Relaxed structures: In2Ga2Se3Te

Biaxial strain was applied to In2Ga2Se3Te in the (0001) plane. Positive strain is tensile. The atoms and the rest of the lattice relaxed, so that the only stress is the imposed one.

In2Ga2Se3Te (P3m1), +0.5% biaxial strain in the (0001) plane, relaxed in PBE+D3(BJ) (VASP):
{"group": "P3m1", "cell": {"a": 3.985, "c": 16.553}, "sites": [["Ga", "1a", 0, 0, 0.3289], ["Ga", "1c", "2/3", "1/3", 0.8404], ["In", "1a", 0, 0, 0.1701], ["In", "1c", "2/3", "1/3", 0.6823], ["Se", "1a", 0, 0, 0.9062], ["Se", "1c", "2/3", "1/3", 0.0909], ["Se", "1c", "2/3", "1/3", 0.3949], ["Te", "1a", 0, 0, 0.5864]]}

In2Ga2Se3Te (P3m1), +1% biaxial strain in the (0001) plane, relaxed in PBE+D3(BJ) (VASP):
{"group": "P3m1", "cell": {"a": 4.005, "c": 16.488}, "sites": [["Ga", "1a", 0, 0, 0.3292], ["Ga", "1c", "2/3", "1/3", 0.8407], ["In", "1a", 0, 0, 0.1697], ["In", "1c", "2/3", "1/3", 0.6818], ["Se", "1a", 0, 0, 0.9061], ["Se", "1c", "2/3", "1/3", 0.091], ["Se", "1c", "2/3", "1/3", 0.3949], ["Te", "1a", 0, 0, 0.5866]]}

In2Ga2Se3Te (P3m1), +1.5% biaxial strain in the (0001) plane, relaxed in PBE+D3(BJ) (VASP):
{"group": "P3m1", "cell": {"a": 4.025, "c": 16.428}, "sites": [["Ga", "1a", 0, 0, 0.3295], ["Ga", "1c", "2/3", "1/3", 0.841], ["In", "1a", 0, 0, 0.1693], ["In", "1c", "2/3", "1/3", 0.6815], ["Se", "1a", 0, 0, 0.9061], ["Se", "1c", "2/3", "1/3", 0.091], ["Se", "1c", "2/3", "1/3", 0.3948], ["Te", "1a", 0, 0, 0.5868]]}

In2Ga2Se3Te (P3m1), +1.5% biaxial strain in the (0001) plane, other dimensions held, relaxed in PBE+D3(BJ) (VASP):
{"group": "P3m1", "cell": {"a": 4.025, "c": 16.602}, "sites": [["Ga", "1a", 0, 0, 0.3288], ["Ga", "1c", "2/3", "1/3", 0.8401], ["In", "1a", 0, 0, 0.17], ["In", "1c", "2/3", "1/3", 0.682], ["Se", "1a", 0, 0, 0.9049], ["Se", "1c", "2/3", "1/3", 0.0923], ["Se", "1c", "2/3", "1/3", 0.3937], ["Te", "1a", 0, 0, 0.5881]]}
